Relaxed structures: TaNb4N5

In TaNb4N5 at 8 GPa, every Nb atom was replaced by V or W. Each began in the structure of TaNb4N5, and the atoms and the lattice relaxed at 8 GPa within its symmetry.

TaV4N5 (R-3m), at 8 GPa, relaxed in PBEsol (Quantum ESPRESSO):
{"group": "R-3m", "cell": {"a": 2.906, "c": 35.603}, "sites": [["N", "3b", 0, 0, 0.5], ["N", "6c", 0, 0, 0.1023], ["N", "6c", 0, 0, 0.2957], ["Ta", "3a", 0, 0, 0], ["V", "6c", 0, 0, 0.199], ["V", "6c", 0, 0, 0.4037]]}

TaW4N5 (R-3m), at 8 GPa, relaxed in PBEsol (Quantum ESPRESSO):
{"group": "R-3m", "cell": {"a": 3.18, "c": 33.973}, "sites": [["N", "3b", 0, 0, 0.5], ["N", "6c", 0, 0, 0.1019], ["N", "6c", 0, 0, 0.2985], ["Ta", "3a", 0, 0, 0], ["W", "6c", 0, 0, 0.1985], ["W", "6c", 0, 0, 0.4012]]}
